Orthorhombic HfWNbN3 from first principles

This crystal was derived from HfTiNbN3 (Imm2; itself made from HfN by substitution) by replacing Ti by W.

Structure relaxed by PBEsol in the program VASP. Relaxed separately: the machine-learned potential PET-MAD-S 1.6.

Computing times, on virtual CPUs of a shared server
Method | k-points | One run
PBEsol (VASP) | 12×12×12 | not given
SCAN (GPAW) | 12×12×12 | 16 min on 8 CPUs
PET-MAD-S 1.6 | n/a | under 1 s on 1 CPU
One run is the wall time to compute the 6-atom cell from scratch, at fixed geometry with those k-points, plus any analysis of its bands, orbitals and charges, which differs between methods.

A machine-learned potential finds that this structure, once disturbed, distorts and gains at least 44 meV per atom. The density of states is a broadened average over interpolated bands, and can be 20% or more from the value at the Fermi level itself.

Property | Method and value
Formation energy (eV/atom) | PBEsol gives −1.089, PET-MAD-S 1.6 gives −1.008
Volume per atom (Å³) | PBEsol gives 10.68, PET-MAD-S 1.6 gives 10.91
Density of states at E_F (states/eV per atom) | PBEsol gives 0.39

It has no band gap in PBEsol, and the states at the Fermi level are mainly W d and Nb d.

At 0 K, PET-MAD-S 1.6 finds it unstable, with imaginary vibration at the zone centre (down to 95i cm⁻¹).

data_HfWNbN3
_symmetry_space_group_name_H-M 'Imm2'
_symmetry_Int_Tables_number 44
_cell_length_a 3.068
_cell_length_b 4.369
_cell_length_c 9.56
_cell_angle_alpha 90
_cell_angle_beta 90
_cell_angle_gamma 90
loop_
_atom_site_label
_atom_site_fract_x
_atom_site_fract_y
_atom_site_fract_z
N1 0 0.5 0.3398
N2 0 0.5 0.0044
N3 0.5 0 0.1557
W1 0 0 0.683
Nb1 0 0 0.3178
Hf1 0 0 0.9993